Relaxed structures: Sr2N2Cl

One point defect at a time was put into Sr2N2Cl: N vacancy; Cl-on-N antisite. The perfect cell has 30 atoms. Its lattice was held, and the atoms relaxed.

Sr2N2Cl (C2/c), relaxed in r2SCAN+D3(BJ)-ATM:
{"group": "C2/c", "cell": {"a": 14.564, "b": 4.092, "c": 6.738, "beta": 102.18}, "sites": [["Cl", "4e", 0, 0.2706, 0.75], ["N", "8f", 0.2229, 0.3636, 0.5258], ["Sr", "8f", 0.1476, 0.1967, 0.1544]]}

A neutral N vacancy in Sr2N2Cl (C2/c), 30-atom cell, relaxed in r2SCAN:
{"group": "P-1", "cell": {"a": 7.927, "b": 9.088, "c": 9.569, "alpha": 69.53, "beta": 78.89, "gamma": 68.05}, "sites": [["Cl", "2i", 0.0909, 0.1607, 0.3377], ["Cl", "2i", 0.2501, 0.5119, 0.9934], ["Cl", "2i", 0.4188, 0.8321, 0.6732], ["N", "1a", 0, 0, 0], ["N", "2i", 0.1576, 0.3202, 0.7377], ["N", "2i", 0.1693, 0.3586, 0.5932], ["N", "2i", 0.2532, 0.7193, 0.3314], ["N", "2i", 0.4174, 0.6067, 0.3383], ["N", "2i", 0.4958, 0.9782, 0.0748], ["Sr", "2i", 0.0523, 0.0984, 0.7032], ["Sr", "2i", 0.1531, 0.205, 0.0023], ["Sr", "2i", 0.191, 0.4626, 0.3297], ["Sr", "2i", 0.2781, 0.5733, 0.6345], ["Sr", "2i", 0.35, 0.7917, 0.0287], ["Sr", "2i", 0.4792, 0.8641, 0.337]]}

A neutral N vacancy in Sr2N2Cl (C2/c), 30-atom cell, relaxed in PBEsol:
{"group": "P-1", "cell": {"a": 7.833, "b": 8.998, "c": 9.457, "alpha": 69.59, "beta": 78.47, "gamma": 67.97}, "sites": [["Cl", "2i", 0.0927, 0.1591, 0.3391], ["Cl", "2i", 0.2494, 0.5129, 0.9914], ["Cl", "2i", 0.421, 0.8303, 0.6748], ["N", "1a", 0, 0, 0], ["N", "2i", 0.1585, 0.319, 0.738], ["N", "2i", 0.168, 0.36, 0.5924], ["N", "2i", 0.2527, 0.7201, 0.3306], ["N", "2i", 0.4178, 0.6065, 0.3387], ["N", "2i", 0.4963, 0.9774, 0.0749], ["Sr", "2i", 0.0527, 0.0963, 0.7028], ["Sr", "2i", 0.153, 0.2053, 0.0032], ["Sr", "2i", 0.1894, 0.4628, 0.3284], ["Sr", "2i", 0.2783, 0.5753, 0.634], ["Sr", "2i", 0.3492, 0.7904, 0.0287], ["Sr", "2i", 0.4801, 0.8647, 0.3378]]}

A neutral N vacancy in Sr2N2Cl (C2/c), 30-atom cell, relaxed in r2SCAN+D3(BJ)-ATM:
{"group": "P-1", "cell": {"a": 7.883, "b": 9.051, "c": 9.523, "alpha": 69.55, "beta": 78.66, "gamma": 68.04}, "sites": [["Cl", "2i", 0.0918, 0.1595, 0.3391], ["Cl", "2i", 0.2499, 0.5122, 0.992], ["Cl", "2i", 0.4205, 0.8308, 0.6744], ["N", "1a", 0, 0, 0], ["N", "2i", 0.1593, 0.3193, 0.7379], ["N", "2i", 0.169, 0.3589, 0.593], ["N", "2i", 0.2526, 0.7199, 0.3314], ["N", "2i", 0.4173, 0.6062, 0.3384], ["N", "2i", 0.4955, 0.9784, 0.0752], ["Sr", "2i", 0.0534, 0.0969, 0.7032], ["Sr", "2i", 0.1538, 0.2046, 0.0033], ["Sr", "2i", 0.1902, 0.4631, 0.3286], ["Sr", "2i", 0.2777, 0.5747, 0.6344], ["Sr", "2i", 0.3515, 0.7906, 0.0285], ["Sr", "2i", 0.4789, 0.8641, 0.338]]}

A neutral Cl-on-N antisite in Sr2N2Cl (C2/c), 30-atom cell, relaxed in r2SCAN:
30
Lattice="1.4496 -4.1037 -6.6251 -5.8773 2.0518 -6.6216 7.3269 6.1555 -0.0034" pbc="T T T"
N -1.227 0.594 -13.095
Sr -2.48 -1.218 -12.233
Cl 2.563 2.988 -11.61
Sr 0.197 0.792 -10.994
N -1.042 -1.482 -10.146
N -0.727 2.886 -10.146
N -1.965 -0.599 -9.77
Sr 4.166 3.309 -8.96
Sr -3.461 0.894 -8.757
Cl 1.745 1.193 -8.271
Cl 1.777 5.088 -8.207
Sr -0.501 -0.801 -7.688
Sr -0.525 3.285 -7.538
N -1.831 1.429 -6.836
N 5.552 3.582 -6.84
N 4.726 2.634 -6.474
N -2.637 0.478 -6.414
Sr 3.519 0.754 -5.773
Sr 3.42 4.874 -5.556
Cl 1.128 -1.054 -5.009
Cl 1.097 3.02 -4.904
Sr 6.249 2.981 -4.413
Sr -1.232 0.796 -4.325
N 4.858 4.659 -3.47
Cl 3.509 1.235 -3.079
N 3.992 5.628 -3.122
Sr 2.637 3.65 -2.2
Cl 0.376 1.097 -1.661
Sr 5.441 5.33 -1.044
N 4.162 3.533 -0.217

A neutral Cl-on-N antisite in Sr2N2Cl (C2/c), 30-atom cell, relaxed in PBEsol:
30
Lattice="1.4089 -4.0708 -6.5416 -5.8127 2.0354 -6.5602 7.2215 6.1062 0.0186" pbc="T T T"
N -1.251 0.59 -12.943
Sr -2.494 -1.214 -12.101
Cl 2.494 2.937 -11.467
Sr 0.164 0.779 -10.846
N -1.053 -1.478 -10.035
N -0.765 2.852 -10.038
N -1.964 -0.593 -9.661
Sr 4.07 3.289 -8.852
Sr -3.447 0.892 -8.678
Cl 1.69 1.213 -8.161
Cl 1.723 5.06 -8.102
Sr -0.503 -0.793 -7.594
Sr -0.527 3.26 -7.451
N -1.825 1.423 -6.762
N 5.454 3.552 -6.744
N 4.644 2.602 -6.381
N -2.616 0.471 -6.347
Sr 3.438 0.749 -5.672
Sr 3.348 4.826 -5.491
Cl 1.101 -1.065 -4.948
Cl 1.069 2.976 -4.842
Sr -1.209 0.787 -4.273
Sr 6.159 2.945 -4.333
N 4.781 4.618 -3.416
N 3.931 5.588 -3.075
Cl 3.441 1.245 -3
Sr 2.574 3.644 -2.177
Cl 0.371 1.111 -1.646
Sr 5.371 5.291 -1.008
N 4.098 3.503 -0.205

A neutral Cl-on-N antisite in Sr2N2Cl (C2/c), 30-atom cell, relaxed in r2SCAN+D3(BJ)-ATM:
30
Lattice="1.4294 -4.0917 -6.5847 -5.8526 2.0458 -6.5938 7.282 6.1375 0.0091" pbc="T T T"
N -1.245 0.589 -13.023
Sr -2.494 -1.221 -12.164
Cl 2.526 2.96 -11.54
Sr 0.184 0.786 -10.93
N -1.049 -1.479 -10.091
N -0.735 2.872 -10.087
N -1.972 -0.596 -9.715
Sr 4.114 3.304 -8.899
Sr -3.463 0.901 -8.715
Cl 1.717 1.209 -8.219
Cl 1.746 5.082 -8.157
Sr -0.503 -0.796 -7.648
Sr -0.528 3.279 -7.493
N -1.833 1.428 -6.801
N 5.51 3.57 -6.791
N -2.636 0.476 -6.382
N 4.688 2.621 -6.428
Sr 3.48 0.748 -5.731
Sr 3.382 4.855 -5.518
Cl 1.117 -1.06 -4.979
Cl 1.085 2.991 -4.874
Sr 6.215 2.966 -4.377
Sr -1.219 0.792 -4.308
N 4.827 4.646 -3.445
N 3.957 5.612 -3.101
Cl 3.483 1.24 -3.05
Sr 2.604 3.643 -2.18
Cl 0.373 1.115 -1.653
Sr 5.411 5.32 -1.032
N 4.139 3.522 -0.212
